Magnetic moments of Mn3Ni3O8 (R-3m)

The starting structure is that of Cr3Mn3O8 (Cm), with Cr replaced by Ni.

VASP relaxed the atoms and the lattice in PBE+U, with PBE PAW potentials (O, Mn_pv, Ni_pv), a 520 eV cutoff, Gaussian smearing of 0.05 eV, U = 3.9 eV on Mn d, U = 6.2 eV on Ni d and 4×4×4 k-points along the computed cell's own vectors. r2SCAN was run once at that geometry, with no U, from the same starting spins. The spins are collinear and spin–orbit coupling is left out, so no moment has an orbital part. An atom's moment is the part within a sphere round it, so the atoms' moments needn't add up to the cell's. In a test, such moments on V to Ni lay typically 0.2 to 0.4 μB from measured ordered moments. In a test, a search of spin orders like the one below ended with antiparallel spins for three in four known antiferromagnets, and with parallel ones for seven in eight ferromagnets.

Computing times, on virtual CPUs of a shared server
Method | k-points | Work | Runs | Total CPU time
PBE+U (VASP) | 4×4×4 | 1 cell of 28 atoms, relaxed | 10 | 15 h
r2SCAN (VASP) | 4×4×4 | 1 cell of 28 atoms, fixed geometry | 1 | 99 min
A total includes any relaxation, mostly from another method's geometry, and further runs for band edges, spin states, other properties or references, whose cells and meshes can differ.

In a metal, r2SCAN tends to overstate moments. The PBE+U formation energy is against the pure elements, each relaxed by the same method but with no U on Mn or Ni. It includes the fitted corrections of Wang et al. (2021) that the Materials Project uses: −0.687 eV for each O, −1.668 eV for each Mn and −2.541 eV for each Ni. In a test on known compounds, such values lay typically 0.05 eV per atom from measured enthalpies, and over 0.18 in one case of ten. It doesn't show whether the crystal is stable against other compounds.

Property | Method and value
Net spin moment of the 28-atom cell | PBE+U gives 34.00 μB, r2SCAN gives 34.00 μB
Formation energy | PBE+U gives −1.581 eV/atom
Volume | PBE+U gives 10.83 Å³ per atom

In PBE+U the state given has parallel spins, and no gap or one of under 0.1 eV. Its spins started with sizes of 5 μB on Mn and 1 μB on Ni. The crystal was first relaxed from a start with parallel spins, and two other patterns of signs were then tried at that geometry. The first state is the one given. The nearest other had antiparallel spins that don't cancel, with a net moment of 2.54 μB for this cell, and lay 37 meV per atom of Mn or Ni above it. An order that wasn't tried may lie lower. The relaxation kept the symmetry of the atoms and their starting spins. Any distortions of under 0.02 Å were then averaged out. The crystal started in the space group C2/m and ended in R-3m.

The crystal is trigonal, R-3m (No. 166, hexagonal axes), with a = 6.002 Å, c = 14.576 Å. These and the sites are of the conventional cell, and the computed one has 28 atoms.

Element | Site | Position | Spin moment in PBE+U (μB) | Spin moment in r2SCAN (μB)
O | 6c | 0, 0, 0.2623 | −0.12 | 0.02
O | 18h | 0.1835, 0.3670, 0.0857 | −0.05 | 0.07
Mn | 3b | 0, 0, 1/2 | 3.36 | 3.17
Mn | 6c | 0, 0, 0.1288 | 4.30 | 4.13
Ni | 9e | 0, 1/2, 0 | 1.70 | 1.49